Relaxed structures: FeCoPd2P2

In FeCoPd2P2, one Pd atom in 8 was replaced by Li or Ag. All runs used one cell of 24 atoms, in which the atoms and the lattice relaxed.

FeCoPd2P2 (P-4m2), relaxed in r2SCAN+SOC:
{"group": "P-4m2", "cell": {"a": 3.61, "c": 5.764}, "sites": [["Co", "1b", 0.5, 0.5, 0], ["Fe", "1a", 0, 0, 0], ["P", "2g", 0, 0.5, 0.7866], ["Pd", "2g", 0, 0.5, 0.387]]}

Li substituting for Pd in FeCoPd2P2 (P-4m2), 1 in 8, relaxed in r2SCAN:
24
Lattice="0 7.1998 0 -7.207 0 0 3.6035 3.5999 5.7779" pbc="T T T"
Fe -3.603 0.005 0.008
Co -5.405 1.8 0.001
Co -1.802 1.8 0.001
Fe -3.603 3.594 0.008
Fe 0 3.601 0.001
Co -5.41 5.4 0.007
Co -1.797 5.4 0.007
Fe 0 7.199 0.001
P -5.401 3.604 1.241
P -1.806 3.604 1.241
P -5.401 7.195 1.241
P -1.806 7.195 1.241
Li 0 1.8 2.051
Pd -3.603 1.8 2.238
Pd 0 5.4 2.242
Pd -3.603 5.4 2.267
Pd -1.77 3.563 3.56
Pd 1.77 3.563 3.56
Pd -1.77 7.237 3.56
Pd 1.77 7.237 3.56
P 0 5.4 4.541
P -3.603 9 4.543
P 0 9 4.538
P -3.603 5.4 4.568

Li substituting for Pd in FeCoPd2P2 (P-4m2), 1 in 8, relaxed in PBEsol:
24
Lattice="0 7.1402 0 -7.1542 0 0 3.5771 3.5701 5.7481" pbc="T T T"
Fe -3.577 0.004 0.003
Co -5.365 1.785 0.004
Co -1.789 1.785 0.004
Fe -3.577 3.566 0.003
Fe 0 3.572 0.006
Co -5.368 5.355 0.003
Co -1.786 5.355 0.003
Fe 0 7.138 0.006
P -5.358 3.578 1.255
P -1.796 3.578 1.255
P -5.358 7.133 1.255
P -1.796 7.133 1.255
Li 0 1.785 2.034
Pd -3.577 1.785 2.203
Pd -3.577 5.355 2.216
Pd 0 5.355 2.209
Pd -1.777 3.55 3.567
Pd 1.777 3.55 3.567
Pd -1.777 7.16 3.567
Pd 1.777 7.16 3.567
P -3.577 5.355 4.52
P 0 5.355 4.497
P -3.577 8.925 4.5
P 0 8.925 4.486

Li substituting for Pd in FeCoPd2P2 (P-4m2), 1 in 8, relaxed in r2SCAN+SOC:
24
Lattice="0 7.2001 0 -7.2075 0 0 3.6038 3.6 5.778" pbc="T T T"
Fe -3.604 0.005 0.008
Co -5.405 1.8 0.001
Co -1.803 1.8 0.001
Fe -3.604 3.595 0.008
Fe 0 3.601 0.001
Co -5.41 5.4 0.007
Co -1.798 5.4 0.007
Fe 0 7.199 0.001
P -5.402 3.604 1.241
P -1.806 3.604 1.241
P -5.402 7.196 1.241
P -1.806 7.196 1.241
Li 0 1.8 2.051
Pd -3.604 1.8 2.237
Pd 0 5.4 2.241
Pd -3.604 5.4 2.265
Pd -1.772 3.564 3.561
Pd 1.772 3.564 3.561
Pd -1.772 7.236 3.561
Pd 1.772 7.236 3.561
P 0 5.4 4.54
P -3.604 9 4.542
P 0 9 4.537
P -3.604 5.4 4.567

Li substituting for Pd in FeCoPd2P2 (P-4m2), 1 in 8, relaxed in HSE06:
24
Lattice="0 7.1609 0 -7.1715 0 0 3.5857 3.5804 5.7228" pbc="T T T"
Fe -3.586 0.006 0.006
Co -5.377 1.79 0.007
Co -1.794 1.79 0.007
Fe -3.586 3.574 0.006
Fe 0 3.581 0.006
Co -5.386 5.371 0.002
Co -1.786 5.371 0.002
Fe 0 7.16 0.006
P -5.371 3.59 1.216
P -1.8 3.59 1.216
P -5.371 7.151 1.216
P -1.8 7.151 1.216
Li 0 1.79 2.018
Pd -3.586 1.79 2.212
Pd 0 5.371 2.22
Pd -3.586 5.371 2.268
Pd -1.758 3.536 3.519
Pd 1.758 3.536 3.519
Pd -1.758 7.206 3.519
Pd 1.758 7.206 3.519
P -3.586 5.371 4.549
P 0 5.371 4.508
P -3.586 8.951 4.507
P 0 8.951 4.52

Ag substituting for Pd in FeCoPd2P2 (P-4m2), 1 in 8, relaxed in r2SCAN:
24
Lattice="0 7.2438 0 -7.2453 0 0 3.6226 3.6219 5.7861" pbc="T T T"
Co -5.43 1.811 0.007
Co -1.815 1.811 0.007
Fe 0 3.625 0.006
Fe 0 7.241 0.006
P -5.414 3.644 1.227
P -1.831 3.644 1.227
P -5.414 7.222 1.227
P -1.831 7.222 1.227
Pd -3.623 1.811 2.244
Ag 0 1.811 2.188
Pd -3.623 5.433 2.246
Pd 0 5.433 2.245
Pd -1.824 3.634 3.547
Pd 1.824 3.634 3.547
Pd -1.824 7.232 3.547
Pd 1.824 7.232 3.547
P 0 5.433 4.548
P -3.623 9.055 4.547
P -3.623 5.433 4.567
P 0 9.055 4.602
Fe 0 3.629 5.783
Fe 0 7.237 5.783
Co -1.819 9.055 5.779
Co 1.819 9.055 5.779

Ag substituting for Pd in FeCoPd2P2 (P-4m2), 1 in 8, relaxed in PBEsol:
24
Lattice="0 7.1764 0 -7.1839 0 0 3.5919 3.5882 5.7585" pbc="T T T"
Co -5.385 1.794 0.009
Co -1.799 1.794 0.009
Fe 0 3.591 0.009
Fe 0 7.173 0.009
P -5.366 3.612 1.243
P -1.818 3.612 1.243
P -5.366 7.152 1.243
P -1.818 7.152 1.243
Pd -3.592 1.794 2.208
Ag 0 1.794 2.161
Pd -3.592 5.382 2.207
Pd 0 5.382 2.209
Pd -1.809 3.601 3.556
Pd 1.809 3.601 3.556
Pd -1.809 7.163 3.556
Pd 1.809 7.163 3.556
P -3.592 5.382 4.523
P 0 5.382 4.504
P -3.592 8.971 4.504
P 0 8.971 4.551
Co -1.802 8.97 5.748
Co 1.802 8.97 5.748
Fe 0 3.594 5.752
Fe 0 7.171 5.752

Ag substituting for Pd in FeCoPd2P2 (P-4m2), 1 in 8, relaxed in r2SCAN+SOC:
24
Lattice="0 7.2426 0 -7.2454 0 0 3.6227 3.6213 5.7866" pbc="T T T"
Co -5.431 1.811 0.007
Co -1.815 1.811 0.007
Fe 0 3.624 0.006
Fe 0 7.24 0.006
P -5.414 3.643 1.227
P -1.831 3.643 1.227
P -5.414 7.22 1.227
P -1.831 7.22 1.227
Pd -3.623 1.811 2.243
Ag 0 1.811 2.188
Pd -3.623 5.432 2.246
Pd 0 5.432 2.244
Pd -1.824 3.632 3.549
Pd 1.824 3.632 3.549
Pd -1.824 7.231 3.549
Pd 1.824 7.231 3.549
P 0 5.432 4.547
P -3.623 9.053 4.547
P -3.623 5.432 4.567
P 0 9.053 4.602
Fe 0 3.628 5.783
Fe 0 7.236 5.783
Co -1.819 9.053 5.78
Co 1.819 9.053 5.78

Ag substituting for Pd in FeCoPd2P2 (P-4m2), 1 in 8, relaxed in HSE06:
24
Lattice="0 7.204 0 -7.2049 0 0 3.6025 3.602 5.7309" pbc="T T T"
Co -5.399 1.801 0.008
Co -1.806 1.801 0.008
Fe 0 3.606 0.004
Fe 0 7.2 0.004
P -5.384 3.625 1.203
P -1.821 3.625 1.203
P -5.384 7.181 1.203
P -1.821 7.181 1.203
Pd -3.602 1.801 2.221
Ag 0 1.801 2.163
Pd -3.602 5.403 2.234
Pd 0 5.403 2.222
Pd -1.81 3.61 3.512
Pd 1.81 3.61 3.512
Pd -1.81 7.196 3.512
Pd 1.81 7.196 3.512
P -3.602 5.403 4.537
P 0 5.403 4.515
P -3.602 9.005 4.513
P 0 9.005 4.578
Fe 0 3.609 5.729
Fe 0 7.197 5.729
Co -1.81 9.005 5.723
Co 1.81 9.005 5.723
